Crystal record: Na2NiInF7 (Imma)

The starting structure is that of Na2MgAlF7 (Imma), with Mg replaced by Ni, and Al replaced by In.

VASP relaxed the atoms and the lattice in PBE+U, with PBE PAW potentials (F, Na_pv, Ni_pv, In_d), a 520 eV cutoff, Gaussian smearing of 0.05 eV, U = 6.2 eV on Ni d and 4×4×4 k-points along the computed cell's own vectors. r2SCAN was run once at that geometry, with no U, from the same starting spins. The spins are collinear and spin–orbit coupling is left out, so no moment has an orbital part. An atom's moment is the part within a sphere round it, so the atoms' moments needn't add up to the cell's. In a test, such moments on V to Ni lay typically 0.2 to 0.4 μB from measured ordered moments. In a test, a search of spin orders like the one below ended with antiparallel spins for three in four known antiferromagnets, and with parallel ones for seven in eight ferromagnets.

Computing times, on virtual CPUs of a shared Intel Xeon server
Method | k-points | Work | Runs | Total CPU time
PBE+U (VASP) | 4×4×4 | 1 cell of 22 atoms, relaxed | 5 | 4 h
r2SCAN (VASP) | 4×4×4 | 1 cell of 22 atoms, fixed geometry | 1 | 1.9 h
A total includes any relaxation, mostly from another method's geometry, and further runs for band edges, spin states, other properties or references, whose cells and meshes can differ.

The PBE+U formation energy is against the pure elements, each relaxed by the same method but with no U on Ni. It includes the fitted corrections of Wang et al. (2021) that the Materials Project uses: −0.462 eV for each F and −2.541 eV for each Ni. In a test on known compounds, such values lay typically 0.05 eV per atom from measured enthalpies, and over 0.18 in one case of ten. It doesn't show whether the crystal is stable against other compounds.

The crystal is orthorhombic (Imma). Its 22-atom cell in JSON:
{"lattice_angstrom": [[-3.7541, 5.3292, 3.8356], [3.7541, -5.3292, 3.8356], [3.7541, 5.3292, -3.8356]], "species": ["F", "F", "F", "F", "F", "F", "F", "F", "F", "F", "F", "F", "F", "F", "Na", "Na", "Na", "Na", "Ni", "Ni", "In", "In"], "fractional": [[0.4285, 0.1785, 0.25], [0.5715, 0.8215, 0.75], [0.1403, 0.7394, 0.4009], [0.8597, 0.2606, 0.5991], [0.8385, 0.7394, 0.0991], [0.1615, 0.2606, 0.9009], [0.8206, 0.6556, 0.5965], [0.1794, 0.7759, 0.8349], [0.559, 0.6556, 0.3349], [0.441, 0.7759, 0.0965], [0.441, 0.3444, 0.6651], [0.559, 0.2241, 0.9035], [0.1794, 0.3444, 0.4035], [0.8206, 0.2241, 0.1651], [0.0, 0.0, 0.5], [0.0, 0.5, 0.0], [0.5, 0.0, 0.5], [0.0, 0.0, 0.0], [0.5, 0.5, 0.5], [0.5, 0.0, 0.0], [0.0, 0.5, 0.5], [0.5, 0.5, 0.0]]}

Spin moments in μB, in the same order of atoms:
PBE+U: 0.00 0.00 0.00 0.00 0.00 0.00 0.02 −0.02 0.02 −0.02 0.02 −0.02 0.02 −0.02 0.00 0.00 0.00 0.00 1.84 −1.84 0.00 0.00
r2SCAN: 0.00 0.00 0.00 0.00 0.00 0.00 0.03 −0.03 0.03 −0.03 0.03 −0.03 0.03 −0.03 0.00 0.00 0.00 0.00 1.75 −1.75 0.00 0.00

Net spin moment of the 22-atom cell: PBE+U gives 0.00 μB, r2SCAN gives 0.00 μB
Formation energy: PBE+U gives −2.796 eV/atom
Volume: PBE+U gives 13.95 Å³ per atom

In PBE+U the state given has antiparallel spins that cancel, and a gap at the computed k-points. Its spins started with sizes of 3 μB on Ni. The crystal was first relaxed from a start with parallel spins, and one other pattern of signs was then tried at that geometry. That lay 10 meV per atom of Ni below the first state, so it was relaxed in its turn and is the one given. The first had parallel spins, with a net moment of 4.00 μB for this cell. An order that wasn't tried may lie lower. The relaxation kept the symmetry of the atoms and their starting spins. Any distortions of under 0.02 Å were then averaged out.